Relaxed structures: Mo2Rh3Co3

In Mo2Rh3Co3, one Co atom in 9 was replaced by Mn, Cu or Au. All runs used one cell of 24 atoms, in which the atoms and the lattice relaxed.

Mo2Rh3Co3 (P-6m2), spin-polarized, relaxed in r2SCAN:
{"group": "P-6m2", "cell": {"a": 5.315, "c": 4.245}, "sites": [["Co", "3j", 0.0015, 0.5007, 0], ["Mo", "1a", 0, 0, 0], ["Mo", "1d", "1/3", "2/3", 0.5], ["Rh", "3k", 0.3382, 0.1691, 0.5]]}

Mo2Rh3Co3 (P-6m2), spin-polarized, relaxed in PBEsol:
{"group": "P-6m2", "cell": {"a": 5.289, "c": 4.159}, "sites": [["Co", "3j", 0.0046, 0.5023, 0], ["Mo", "1a", 0, 0, 0], ["Mo", "1d", "1/3", "2/3", 0.5], ["Rh", "3k", 0.3404, 0.1702, 0.5]]}

Mo2Rh3Co3 (P-6m2), spin-polarized, relaxed in HSE03 (doubtful):
{"group": "P-6m2", "cell": {"a": 5.312, "c": 4.309}, "sites": [["Co", "3j", 0.5019, 0.0038, 0], ["Mo", "1a", 0, 0, 0], ["Mo", "1d", "1/3", "2/3", 0.5], ["Rh", "3k", 0.3353, 0.1677, 0.5]]}

Mn substituting for Co in Mo2Rh3Co3 (P-6m2), 1 in 9, spin-polarized, relaxed in r2SCAN:
24
Lattice="5.3173 0.0178 4.2676 -2.6432 4.6138 4.2676 -2.6735 -4.6307 4.2669" pbc="T T T"
Mn -1.306 -2.333 4.267
Co -2.628 -0.018 4.264
Mo 0.022 0.047 4.275
Co 2.664 0 4.264
Co -1.311 2.307 4.271
Mo 2.622 -1.511 6.323
Rh -1.336 -3.842 6.412
Rh 1.289 -3.827 6.393
Rh -0.011 -1.548 6.417
Rh -1.358 0.781 6.409
Rh 1.346 0.793 6.408
Rh 3.968 0.797 6.401
Rh -2.657 3.061 6.39
Mo -0.003 3.09 6.401
Rh 2.66 3.07 6.394
Mo -2.697 -1.532 6.479
Co -1.325 -2.319 8.533
Co 1.346 -2.328 8.538
Co -2.649 -0.05 8.543
Mo -0.002 0.002 8.535
Co -1.28 2.32 8.526
Co 1.347 2.309 8.537
Mo 2.645 4.59 8.527
Rh 1.336 0.785 10.652

Mn substituting for Co in Mo2Rh3Co3 (P-6m2), 1 in 9, spin-polarized, relaxed in PBEsol:
24
Lattice="5.29 -0.0053 4.1624 -2.6495 4.5786 4.1624 -2.6402 -4.5729 4.1621" pbc="T T T"
Mo -2.639 -4.559 4.163
Mn -1.339 -2.276 4.162
Mo -0.011 -0.008 4.162
Co 2.647 -0.02 4.16
Co -1.308 2.296 4.165
Rh -1.287 -3.798 6.242
Rh 1.294 -3.797 6.246
Rh -0.001 -1.558 6.243
Mo -2.641 -1.524 6.219
Rh -3.941 0.786 6.243
Rh -1.354 0.784 6.241
Rh 1.353 0.778 6.243
Rh 3.938 0.775 6.244
Rh -2.644 3.02 6.245
Mo 0 3.049 6.244
Rh 2.643 3.013 6.244
Mo 2.65 -1.529 6.268
Co -1.329 -2.28 8.322
Co 1.342 -2.277 8.324
Co -2.645 -0.011 8.328
Mo -0.008 0.005 8.325
Co 2.643 -0.024 8.325
Co -1.313 2.296 8.321
Co 1.31 2.291 8.327

Cu substituting for Co in Mo2Rh3Co3 (P-6m2), 1 in 9, spin-polarized, relaxed in r2SCAN:
24
Lattice="5.3266 -0.0042 4.2529 -2.6669 4.6108 4.2529 -2.6607 -4.6085 4.2543" pbc="T T T"
Co 1.343 -2.286 4.249
Co 2.658 0 4.248
Cu -1.339 -2.3 4.254
Mo 0.021 0.031 4.254
Co -1.338 2.308 4.258
Co 1.316 2.303 4.26
Mo 2.662 -1.537 6.32
Rh -1.306 -3.83 6.384
Rh 1.318 -3.83 6.38
Rh 0.005 -1.56 6.387
Mo -2.666 -1.535 6.44
Rh -3.975 0.778 6.374
Rh -1.352 0.776 6.381
Rh 1.355 0.775 6.384
Rh 3.981 0.772 6.38
Rh -2.664 3.048 6.377
Rh 2.666 3.046 6.375
Mo 0.011 3.064 6.38
Co 1.343 -2.292 8.506
Co -2.677 -0.019 8.512
Mo -0.009 0.003 8.507
Co 2.655 -0.019 8.508
Co 1.323 2.315 8.499
Mo 2.643 4.573 8.506

Cu substituting for Co in Mo2Rh3Co3 (P-6m2), 1 in 9, spin-polarized, relaxed in PBEsol:
24
Lattice="5.29 0.007 4.171 -2.6389 4.5848 4.171 -2.6517 -4.5928 4.1718" pbc="T T T"
Cu -1.318 -2.301 4.172
Co -2.633 -0.008 4.164
Mo 0.016 0.025 4.177
Co 2.653 -0.011 4.177
Co -1.303 2.292 4.165
Co 1.301 2.299 4.17
Mo 2.626 -1.519 6.211
Rh -3.948 0.775 6.239
Rh -2.645 3.033 6.245
Rh 2.645 3.031 6.249
Rh -1.311 -3.812 6.269
Rh 1.284 -3.8 6.251
Rh -0.007 -1.554 6.275
Mo -2.662 -1.524 6.303
Rh -1.358 0.78 6.263
Rh 1.349 0.785 6.264
Rh 3.941 0.786 6.257
Mo 0.001 3.06 6.257
Co -2.637 -0.057 8.347
Mo 0.004 -0.003 8.343
Co -1.27 2.311 8.338
Co 1.31 2.315 8.343
Mo 2.638 4.566 8.337
Co 1.329 -2.302 8.35

Cu substituting for Co in Mo2Rh3Co3 (P-6m2), 1 in 9, spin-polarized, relaxed in HSE06 (doubtful):
24
Lattice="5.3354 0.0009 4.2974 -2.6669 4.621 4.2974 -2.667 -4.6194 4.2956" pbc="T T T"
Cu -1.385 -2.279 4.296
Co 1.284 -2.319 4.285
Co 2.695 -0.058 4.294
Mo 0.02 0.012 4.279
Co -1.269 2.317 4.3
Co 1.338 2.268 4.293
Mo -2.667 4.599 4.315
Rh -1.324 -3.847 6.436
Mo 2.662 -1.552 6.388
Rh 0.012 -1.541 6.429
Rh -1.34 0.765 6.418
Rh 1.338 0.777 6.437
Rh 3.992 0.777 6.446
Mo 0.017 3.072 6.446
Rh 1.337 -3.84 6.472
Mo -2.659 -1.527 6.502
Rh -3.992 0.763 6.461
Rh -2.664 3.073 6.453
Rh 2.665 3.075 6.454
Co 1.315 -2.287 8.598
Mo -0.021 0.014 8.594
Co 2.64 0.008 8.589
Co -2.683 0.05 8.605
Co 1.374 2.33 8.599

Cu substituting for Co in Mo2Rh3Co3 (P-6m2), 1 in 9, spin-polarized, relaxed in HSE03 (doubtful):
24
Lattice="5.3437 -0.0108 4.3032 -2.6811 4.6224 4.3032 -2.6598 -4.6069 4.2998" pbc="T T T"
Rh -1.334 0.772 2.151
Cu -1.37 -2.279 4.301
Co 1.3 -2.302 4.297
Mo 0.021 0.017 4.295
Co 2.706 -0.019 4.298
Co -1.31 2.29 4.307
Co 1.32 2.279 4.304
Mo -2.685 4.597 4.31
Rh -1.313 -3.842 6.445
Mo 2.679 -1.551 6.405
Rh 0.015 -1.543 6.444
Rh -1.334 0.77 6.438
Rh 1.351 -3.846 6.467
Mo -2.657 -1.528 6.5
Rh -3.997 0.775 6.461
Rh 1.345 0.77 6.452
Rh -2.669 3.075 6.46
Mo 0.013 3.068 6.454
Rh 2.67 3.063 6.457
Co 1.338 -2.261 8.602
Co -2.696 0.043 8.608
Mo -0.025 0.019 8.604
Co 2.63 -0.022 8.607
Co 1.349 2.33 8.604

Au substituting for Co in Mo2Rh3Co3 (P-6m2), 1 in 9, spin-polarized, relaxed in r2SCAN:
24
Lattice="5.346 -0.0002 4.2926 -2.6731 4.6297 4.2926 -2.6732 -4.6302 4.2931" pbc="T T T"
Rh 1.369 0.758 2.198
Au -1.361 -2.301 4.293
Co 1.358 -2.29 4.281
Co 2.683 0.009 4.285
Mo 0.054 0.066 4.301
Co -1.34 2.302 4.3
Co 1.316 2.329 4.309
Mo 2.649 -1.528 6.331
Rh 1.33 -3.851 6.437
Rh -1.347 0.773 6.441
Rh 1.367 0.781 6.439
Rh 4.004 0.775 6.439
Rh -2.645 3.065 6.387
Mo 0.009 3.081 6.439
Rh 2.68 3.055 6.439
Rh 0.032 -1.555 6.493
Mo -2.699 -1.531 6.547
Co 1.302 -2.308 8.589
Co -2.684 -0.032 8.598
Mo -0.011 0.006 8.586
Co 2.649 0.025 8.582
Co 1.313 2.325 8.569
Mo 2.643 4.55 8.577
Rh 1.362 0.748 10.679

Au substituting for Co in Mo2Rh3Co3 (P-6m2), 1 in 9, spin-polarized, relaxed in PBEsol:
24
Lattice="5.3047 0.0136 4.2112 -2.6405 4.6008 4.2112 -2.6657 -4.6172 4.2132" pbc="T T T"
Rh 1.355 0.763 2.165
Au -1.34 -2.305 4.213
Co 2.67 -0.007 4.216
Mo 0.044 0.061 4.224
Co -1.3 2.291 4.207
Co 1.313 2.32 4.223
Mo 2.611 -1.509 6.214
Rh 1.29 -3.817 6.318
Rh -1.356 0.774 6.319
Rh 1.355 0.793 6.324
Rh 3.959 0.79 6.317
Rh -2.625 3.045 6.258
Rh 2.655 3.043 6.31
Mo 0.005 3.073 6.317
Rh 0.017 -1.55 6.382
Mo -2.695 -1.524 6.422
Co 1.294 -2.312 8.439
Co -2.649 -0.076 8.437
Mo -0.002 -0.001 8.424
Co 2.647 0.032 8.408
Co -1.261 2.329 8.41
Co 1.311 2.317 8.412
Mo 2.633 4.545 8.411
Rh 1.349 0.757 10.465

Au substituting for Co in Mo2Rh3Co3 (P-6m2), 1 in 9, spin-polarized, relaxed in HSE06 (doubtful):
24
Lattice="5.3731 -0.0208 4.335 -2.7045 4.6428 4.335 -2.6685 -4.6219 4.335" pbc="T T T"
Rh 1.373 0.737 2.202
Rh -1.329 0.767 2.168
Au -1.365 -2.293 4.335
Co 1.367 -2.285 4.326
Co -2.694 0.04 4.348
Co 2.653 0.048 4.32
Mo 0.028 0.083 4.347
Co -1.42 2.322 4.35
Mo 2.696 -1.533 6.408
Rh 0.066 -1.56 6.537
Rh -3.989 0.744 6.468
Rh -1.319 0.759 6.519
Rh 1.377 0.752 6.507
Rh -2.656 3.086 6.468
Mo 0.009 3.076 6.503
Rh 2.706 3.054 6.498
Mo -2.697 -1.547 6.597
Co 1.323 -2.33 8.657
Co -1.373 -2.206 8.69
Co -2.71 -0.02 8.679
Mo 0.027 -0.016 8.67
Co 1.224 2.292 8.65
Mo 2.611 4.557 8.658
Rh -1.317 0.763 10.821

Au substituting for Co in Mo2Rh3Co3 (P-6m2), 1 in 9, spin-polarized, relaxed in HSE03 (doubtful):
24
Lattice="5.3762 -0.0204 4.3369 -2.7057 4.6457 4.3369 -2.6701 -4.6248 4.3365" pbc="T T T"
Rh 1.372 0.737 2.202
Rh -1.329 0.768 2.168
Au -1.364 -2.296 4.337
Co 1.371 -2.283 4.329
Co -2.694 0.035 4.35
Co 2.657 0.053 4.322
Mo 0.03 0.084 4.35
Co -1.423 2.318 4.351
Mo 2.698 -1.533 6.412
Rh 0.064 -1.559 6.541
Rh -3.994 0.745 6.469
Rh -1.321 0.761 6.524
Rh 1.377 0.755 6.513
Rh -2.657 3.089 6.472
Mo 0.006 3.08 6.505
Rh 2.705 3.056 6.498
Mo -2.699 -1.549 6.599
Co 1.329 -2.329 8.66
Co -1.372 -2.212 8.693
Co -2.713 -0.024 8.681
Mo 0.025 -0.014 8.674
Co 1.23 2.295 8.654
Mo 2.613 4.558 8.66
Rh -1.319 0.765 10.824
